Crystal record: CsPO2 (P3121)

This crystal was built from CsNO2 (P3121) by replacing N by P.

Structure relaxed by r2SCAN in the program VASP. Relaxed separately: the hybrid HSE06 (VASP), PBEsol (VASP) and the machine-learned potential SevenNet-0.

Computing times, on virtual CPUs of a shared Intel Xeon server
Method | k-points | One run
r2SCAN (VASP) | 5×5×3 | 3.8 min on 1 CPU
PBEsol (VASP) | 5×5×3 | 99 s on 1 CPU
TPSS (VASP) | 5×5×3 | 2.5 min on 4 CPUs
HSE06 (VASP) | 3×3×2 | 2.8 min on 16 CPUs
revM06 (VASP) | 3×3×2 | 22 min on 16 CPUs
SevenNet-0 | n/a | under 1 s on 1 CPU
One run is the wall time to compute the 12-atom cell from scratch, at fixed geometry with those k-points, plus any analysis of its bands, orbitals and charges, which differs between methods. Semilocal runs correct the energies, forces and stresses of HSE06 (VASP) and revM06 (VASP) for a coarse k-mesh, and a single run's time leaves them out.

The formation energy's elemental references include orthorhombic P. The HSE06 k-mesh is coarse, which can put its gap about 0.05 eV off.

Band gap (eV): r2SCAN gives 3.22, HSE06 gives 4.34, PBEsol gives 2.78
Formation energy (eV/atom): r2SCAN gives −1.989, HSE06 gives −1.885, PBEsol gives −1.861, SevenNet-0 gives −1.831
Volume per atom (Å³): r2SCAN gives 23.25, HSE06 gives 24.47, PBEsol gives 22.22, SevenNet-0 gives 29.01
Mean static permittivity: PBEsol gives 8.7
Bulk modulus (GPa): r2SCAN gives 15, PBEsol gives 14, SevenNet-0 gives 8
Harmonic-mean electron mass (m_e): r2SCAN gives 4.086, HSE06 gives 3.748, PBEsol gives 5.022
Harmonic-mean hole mass (m_e): r2SCAN gives 1.36, HSE06 gives 1.49, PBEsol gives 1.19
Mean electronic permittivity: PBEsol gives 3.04

In r2SCAN the gap is indirect; the valence edge is mainly O p and P p; the conduction edge is mainly P p and O p. revM06 typically makes a semiconductor's gap 1.3 eV too wide. The hybrid revM06 in the program VASP disagrees on the band gap, giving 6.21 eV.

At 0 K, PBEsol finds no imaginary vibration at the zone centre, though SevenNet-0 finds a vibration that is very soft or unstable.

{"space_group": "P3121 (No. 152)", "abc_angstrom": [6.34, 6.34, 8.015], "angles": [90, 90, 120], "sites": [["P", "3b", 0, 0.3462, 0.1667], ["O", "6c", 0.1239, 0.5368, 0.0331], ["Cs", "3a", 0.3287, 0, 0.3333]]}